LaNbSi3 (P63/mmc)

This crystal was built from LaTaSi3 (P63/mmc) by replacing Ta by Nb.

Method
The geometry is from r2SCAN (our DFT code, 500 eV cutoff) under symmetry constraints. Values from PBEsol (our DFT code) follow a separate relaxation.

Computing times, on virtual CPUs of a shared AMD EPYC server
Method | k-points | One run
r2SCAN (our DFT code) | 6×6×5 | 30 s on 1 CPU
PBEsol (our DFT code) | 6×6×5 | 24 s on 1 CPU
TPSS (Quantum ESPRESSO) | 6×6×5 | not given
v2-sregTM (VASP) | 6×6×5 | not given
HSE06 (our DFT code) | 6×6×5 | 53 s on 4 CPUs
PBEsol+DMFT (w2dynamics) | 6×6×6 | not given
One run is the wall time to compute the 10-atom cell from scratch, at fixed geometry with those k-points, plus any analysis of its bands, orbitals and charges, which differs between methods. DMFT's k-points and times are for primitive cells, which can have fewer atoms, and one run covers its bands and all the iterations of its loop.

The resistivity is only the part that phonons cause in a perfect, ordered crystal, by the Boltzmann equation with harmonic phonons and no thermal expansion. In tests, half of 74 compounds measured 1.1 to 2 times r2SCAN's value, or 1.2 to 2.1 times PBEsol's, in part from their defects. A quarter measured more, carbides often several times as much, and a few about a third less than was computed. The mean over directions is the inverse of the mean conductivity, and is near a polycrystal's value.

Structure
The crystal is hexagonal (P63/mmc). Its primitive cell in fractional coordinates:
a, b, c = 6.222, 6.222, 5.833 Å; α, β, γ = 90°, 90°, 120°
Si 0.7957 0.5913 0.75
Si 0.2043 0.4087 0.25
Si 0.2043 0.7957 0.25
Si 0.7957 0.2043 0.75
Si 0.4087 0.2043 0.75
Si 0.5913 0.7957 0.25
La 0.3333 0.6667 0.75
La 0.6667 0.3333 0.25
Nb 0 0 0.5
Nb 0 0 0

Stability
At 0 K, r2SCAN finds no imaginary vibration in a supercell of 80 atoms.

Properties
Formation energy (eV/atom): r2SCAN gives −0.681, PBEsol gives −0.705
Volume per atom (Å³): r2SCAN gives 19.56, PBEsol gives 18.99
Resistivity from phonons at 300 K (mean over directions), in μΩ cm: r2SCAN gives 58.0, PBEsol gives 53.1
Bulk modulus (GPa): PBEsol gives 124

It has no band gap in r2SCAN, and the states at the Fermi level are mainly Nb d and Si p. It has none in HSE06 either. Dynamical mean-field theory (PBEsol+DMFT in w2dynamics; U = 3 eV and J = 0.48 eV on Nb d; no 4f states) describes the paramagnet at 600 K. Such results depend on U and J. The paramagnet is a Fermi liquid. It has a mass enhancement of 1.1 and no large unscreened d moment.